Orthorhombic TaCr4NbC6 from first principles

TaCr4NbC6 was built from Ta5NbC6 (Pmmm; itself made from TaC by substitution) by replacing 80% of the Ta by Cr in an ordered pattern.

PBEsol: plane-wave DFT (VASP), gave the structure
PET-OMat-S: machine-learned potential, relaxed for itself

Computing times, on virtual CPUs of a shared server
Method | k-points | One run
PBEsol (VASP) | 9×7×3 | 2.9 min on 4 CPUs
PET-OMat-S | n/a | under 1 s on 1 CPU
One run is the wall time to compute the 12-atom cell from scratch, at fixed geometry with those k-points, plus any analysis of its bands, orbitals and charges, which differs between methods.

A machine-learned potential finds that this structure, once disturbed, distorts and gains at least 11 meV per atom. The density of states is a broadened average over interpolated bands, and can be 20% or more from the value at the Fermi level itself. In a related crystal, the spin moment per atom still moved on a denser k-mesh. The formation energy's elemental references include diamond-cubic C. The spins were started parallel, and another order may lie lower.

The crystal is orthorhombic (Pmmm). Its primitive cell in JSON:
{"lattice_angstrom": [[-2.9963, 0.0, 0.0], [0.0, -4.2506, 0.0], [0.0, 0.0, 8.7864]], "species": ["C", "C", "C", "C", "C", "C", "Nb", "Cr", "Cr", "Cr", "Cr", "Ta"], "fractional": [[0.0, 0.5, 0.0], [0.0, 0.5, 0.3216], [0.5, 0.0, 0.5], [0.0, 0.5, 0.6784], [0.5, 0.0, 0.8221], [0.5, 0.0, 0.1779], [0.5, 0.5, 0.5], [0.0, 0.0, 0.6639], [0.5, 0.5, 0.1652], [0.0, 0.0, 0.3361], [0.5, 0.5, 0.8348], [0.0, 0.0, 0.0]]}

At 0 K, PET-OMat-S finds it unstable against strain.

Method | Formation energy (eV/atom) | Spin moment per atom (μB) | Volume per atom (Å³) | Density of states within 0.4 eV of E_F (states/eV per atom)
PBEsol | −0.089 | 0.44 | 9.33 | 0.73
PET-OMat-S | −0.026 | n/a | 9.73 | n/a

It has no band gap in PBEsol, and the states at the Fermi level are mainly Cr d.